Relaxed structures: InGaZnO4

In InGaZnO4, every In atom was replaced by Al or Sc. Each began in the structure of InGaZnO4, and the atoms and the lattice relaxed within its symmetry.

InGaZnO4 (R3m), relaxed in PBE (Quantum ESPRESSO):
{"group": "R3m", "cell": {"a": 3.354, "c": 26.102}, "sites": [["Ga", "3a", 0, 0, 0.787], ["In", "3a", 0, 0, 0.0031], ["O", "3a", 0, 0, 0.1209], ["O", "3a", 0, 0, 0.2955], ["O", "3a", 0, 0, 0.7111], ["O", "3a", 0, 0, 0.8635], ["Zn", "3a", 0, 0, 0.219]]}

AlGaZnO4 (R3m), relaxed in PBE (Quantum ESPRESSO):
{"group": "R3m", "cell": {"a": 3.156, "c": 26.011}, "sites": [["Al", "3a", 0, 0, 0.0042], ["Ga", "3a", 0, 0, 0.7851], ["O", "3a", 0, 0, 0.1161], ["O", "3a", 0, 0, 0.3014], ["O", "3a", 0, 0, 0.7051], ["O", "3a", 0, 0, 0.8626], ["Zn", "3a", 0, 0, 0.2256]]}

ScGaZnO4 (R3m), relaxed in PBE (Quantum ESPRESSO):
{"group": "R3m", "cell": {"a": 3.307, "c": 25.831}, "sites": [["Ga", "3a", 0, 0, 0.214], ["O", "3a", 0, 0, 0.1367], ["O", "3a", 0, 0, 0.291], ["O", "3a", 0, 0, 0.702], ["O", "3a", 0, 0, 0.8818], ["Sc", "3a", 0, 0, 0.9959], ["Zn", "3a", 0, 0, 0.7786]]}

ScGaZnO4 (R3m), held on the lattice of InGaZnO4, relaxed in PBE (Quantum ESPRESSO):
{"group": "R3m", "cell": {"a": 3.353, "c": 26.104}, "sites": [["Ga", "3a", 0, 0, 0.7859], ["O", "3a", 0, 0, 0.1181], ["O", "3a", 0, 0, 0.2983], ["O", "3a", 0, 0, 0.7089], ["O", "3a", 0, 0, 0.8632], ["Sc", "3a", 0, 0, 0.0043], ["Zn", "3a", 0, 0, 0.2213]]}
